Orthorhombic TiHf2TaSi4 from first principles

The starting structure is that of TiSi (Pmm2), with 1/2 of the Ti replaced by Hf and 1/4 of the Ti replaced by Ta in one ordered arrangement.

How was it computed?
Structure relaxed by PBEsol in the program Quantum ESPRESSO. Relaxed separately: the machine-learned potential MACE-MPA-0.

Computing times, on virtual CPUs of a shared server
Method | k-points | One run
PBEsol (Quantum ESPRESSO) | 10×5×8 | 5 min on 8 CPUs
MACE-MPA-0 | n/a | under 1 s on 1 CPU
One run is the wall time to compute the 8-atom cell from scratch, at fixed geometry with those k-points, plus any analysis of its bands, orbitals and charges, which differs between methods.

A machine-learned potential finds that this structure, once disturbed, distorts and gains at least 300 meV per atom. The density of states is a broadened average over interpolated bands, and can be 20% or more from the value at the Fermi level itself.

Where are the atoms?
The crystal is orthorhombic (Pmmm). Its primitive cell in JSON:
{"lattice_angstrom": [[3.7079, 0.0, 0.0], [0.0, 7.5435, 0.0], [0.0, 0.0, 4.5476]], "species": ["Si", "Si", "Si", "Si", "Ti", "Hf", "Hf", "Ta"], "fractional": [[0.0, 0.7369, 0.5508], [0.0, 0.2631, 0.5508], [0.5, 0.258, 0.0508], [0.5, 0.742, 0.0508], [0.5, 0.5, 0.5508], [0.5, 0.0, 0.5508], [0.0, 0.0, 0.0508], [0.0, 0.5, 0.0508]]}

What does the calculation predict?
Property | PBEsol | MACE-MPA-0
Formation energy (eV/atom) | −0.481 | −0.393
Volume per atom (Å³) | 15.90 | 16.43
Bulk modulus (GPa) | n/a | 131
Density of states at E_F (states/eV per atom) | 0.53 | n/a

It has no band gap in PBEsol.

What is known of its stability?
At 0 K, MACE-MPA-0 finds it unstable, with imaginary vibration at the zone centre (down to 71i cm⁻¹).